Trigonal SnGe2SiO8 from first principles

The starting structure is that of SiO2 (P6_322), with 1/2 of the Si replaced by Ge and 1/4 of the Si replaced by Sn in one ordered arrangement.

How was it computed?
Structure relaxed by PBE in the program VASP. Also run on that structure: the hybrid HSE06@PBE (GPAW). Relaxed separately: the machine-learned potential MACE-MPA-0.

Computing times, on virtual CPUs of a shared server
Method | k-points | One run
PBE (VASP) | 6×6×3 | not given
HSE06@PBE (GPAW) | 3×3×2 | 1.9 min on 4 CPUs
MACE-MPA-0 | n/a | under 1 s on 1 CPU
One run is the wall time to compute the 12-atom cell from scratch, at fixed geometry with those k-points, plus any analysis of its bands, orbitals and charges, which differs between methods.

A machine-learned potential finds that this structure, once disturbed, distorts and gains at least 25 meV per atom.

Where are the atoms?
Trigonal, P3 (No. 143), with a = 5.289 Å, c = 9.374 Å
O 3d (0.0488, 0.3698, 0.987), 3d (0.2942, 0.3327, 0.509), 1b (1/3, 2/3, 0.754), 1a (0, 0, 0.261)
Si 1b (1/3, 2/3, 0.927)
Ge 1b (1/3, 2/3, 0.569), 1a (0, 0, 0.446)
Sn 1a (0, 0, 0.056)

What does the calculation predict?
Method | Band gap (eV) | Formation energy (eV/atom) | Volume per atom (Å³) | Harmonic-mean electron mass (m_e)
PBE | 2.95 | −1.806 | 18.92 | 0.549
HSE06@PBE | 4.77 | n/a | n/a | n/a
MACE-MPA-0 | n/a | −1.985 | 19.00 | n/a

In PBE the gap is indirect; the valence edge is mainly O p. Local-orbital PBEsol in the program SIESTA disagrees on the harmonic-mean electron mass, giving 0.711 m_e. TASK in the program GPAW has no result, as it didn't converge within the allowed steps. The force field rigid-ion Morse has no result, as it relaxes the crystal to another structure.

What is known of its stability?
At 0 K, MACE-MPA-0 finds it unstable, with imaginary vibration at the zone centre (down to 78i cm⁻¹).